Crystal record: CsRb2MnF7 (P4/mbm)

The starting structure is that of Cs3TiF7 (P4/mbm), with Ti replaced by Mn, and the Cs on one of its sites replaced by Rb.

Method
VASP relaxed the atoms and the lattice in PBE+U, with PBE PAW potentials (F, Mn_pv, Rb_sv, Cs_sv), a 520 eV cutoff, Gaussian smearing of 0.05 eV, U = 3.9 eV on Mn d and 3×3×4 k-points along the computed cell's own vectors. r2SCAN was run once at that geometry, with no U, from the same starting spins. The spins are collinear and spin–orbit coupling is left out, so no moment has an orbital part. An atom's moment is the part within a sphere round it, so the atoms' moments needn't add up to the cell's. In a test, such moments on V to Ni lay typically 0.2 to 0.4 μB from measured ordered moments. In a test, a search of spin orders like the one below ended with antiparallel spins for three in four known antiferromagnets, and with parallel ones for seven in eight ferromagnets.

Computing times, on virtual CPUs of a shared server
Method | k-points | Work | Runs | Total CPU time
PBE+U (VASP) | 3×3×4 | 1 cell of 22 atoms, relaxed | 3 | 86 min
r2SCAN (VASP) | 3×3×4 | 1 cell of 22 atoms, fixed geometry | 1 | 76 min
A total includes any relaxation, mostly from another method's geometry, and further runs for band edges, spin states, other properties or references, whose cells and meshes can differ.

The PBE+U formation energy is against the pure elements, each relaxed by the same method but with no U on Mn. It includes the fitted corrections of Wang et al. (2021) that the Materials Project uses: −0.462 eV for each F and −1.668 eV for each Mn. In a test on known compounds, such values lay typically 0.05 eV per atom from measured enthalpies, and over 0.18 in one case of ten. It doesn't show whether the crystal is stable against other compounds.

Results
Property | Method and value
Net spin moment of the 22-atom cell | PBE+U gives 6.00 μB, r2SCAN gives 6.00 μB
Formation energy | PBE+U gives −2.917 eV/atom
Volume | PBE+U gives 19.11 Å³ per atom

In PBE+U the state given has parallel spins, and a gap at the computed k-points. Its spins started with sizes of 5 μB on Mn. The crystal was first relaxed from a start with parallel spins, and one other pattern of signs was then tried at that geometry. The first state is the one given. The other had antiparallel spins that cancel, and lay within 1 meV per atom of Mn of it, above or below. So small a difference leaves the true order open. The relaxation kept the symmetry of the atoms and their starting spins. Any distortions of under 0.02 Å were then averaged out.

Structure
The crystal is tetragonal (P4/mbm). Its 22-atom cell in JSON:
{"lattice_angstrom": [[8.3474, 0.0, 0.0], [0.0, 8.3474, 0.0], [0.0, 0.0, 6.0328]], "species": ["F", "F", "F", "F", "F", "F", "F", "F", "F", "F", "F", "F", "F", "F", "Mn", "Mn", "Rb", "Rb", "Rb", "Rb", "Cs", "Cs"], "fractional": [[0.391, 0.891, 0.7801], [0.609, 0.109, 0.7801], [0.109, 0.391, 0.7801], [0.891, 0.609, 0.7801], [0.391, 0.891, 0.2199], [0.891, 0.609, 0.2199], [0.109, 0.391, 0.2199], [0.609, 0.109, 0.2199], [0.0, 0.0, 0.5], [0.5, 0.5, 0.5], [0.844, 0.344, 0.0], [0.344, 0.156, 0.0], [0.656, 0.844, 0.0], [0.156, 0.656, 0.0], [0.0, 0.5, 0.0], [0.5, 0.0, 0.0], [0.193, 0.693, 0.5], [0.693, 0.807, 0.5], [0.307, 0.193, 0.5], [0.807, 0.307, 0.5], [0.5, 0.5, 0.0], [0.0, 0.0, 0.0]]}

Spin moments in μB, in the same order of atoms:
PBE+U: 0.00 0.00 0.00 0.00 0.00 0.00 0.00 0.00 0.00 0.00 0.00 0.00 0.00 0.00 2.97 2.97 0.00 0.00 0.00 0.00 0.00 0.00
r2SCAN: 0.02 0.02 0.02 0.02 0.02 0.02 0.02 0.02 0.00 0.00 0.02 0.02 0.02 0.02 2.82 2.82 0.00 0.00 0.00 0.00 0.00 0.00